Crystal record: V3Cr4Si (Pmmm)

This crystal was modelled from V3Mn4Si (Pmmm) by replacing Mn by Cr.

r2SCAN: meta-GGA DFT (VASP), gave the structure
PBEsol: plane-wave DFT (Quantum ESPRESSO), relaxed for itself
MACE-MPA-0: machine-learned potential, relaxed for itself
SOGGA: plane-wave DFT (VASP), at the r2SCAN geometry

Computing times, on virtual CPUs of a shared Intel Xeon server
Method | k-points | One run
r2SCAN (VASP) | 14×10×5 | not given
PBEsol (Quantum ESPRESSO) | 14×10×5 | 3 min on 8 CPUs
SOGGA (VASP) | 14×10×5 | not given
MACE-MPA-0 | n/a | under 1 s on 1 CPU
One run is the wall time to compute the 8-atom cell from scratch, at fixed geometry with those k-points, plus any analysis of its bands, orbitals and charges, which differs between methods.

The properties listed below are for a state with no moment on Cr. SOGGA is a GGA for solids, which keeps the gradient expansion to second order. The density of states is a broadened average over interpolated bands, and can be 20% or more from the value at the Fermi level itself.

Orthorhombic, Pmmm (No. 47), with a = 2.944 Å, b = 4.010 Å, c = 8.125 Å
Si 1c (0, 0, 1/2)
V 1a (0, 0, 0), 2r (0, 1/2, 0.260)
Cr 1f (1/2, 1/2, 0), 1h (1/2, 1/2, 1/2), 2s (1/2, 0, 0.251)

Method | Formation energy (eV/atom) | Volume per atom (Å³) | Bulk modulus (GPa) | Density of states at E_F (states/eV per atom)
r2SCAN | −0.029 | 11.99 | n/a | 0.92
PBEsol | −0.179 | 11.79 | n/a | 0.97
MACE-MPA-0 | −0.163 | 12.28 | 221 | n/a
SOGGA | n/a | n/a | n/a | 1.00

It has no band gap in r2SCAN, and the states at the Fermi level are mainly Cr d.

At 0 K, MACE-MPA-0 finds no imaginary vibration in a supercell of 64 atoms.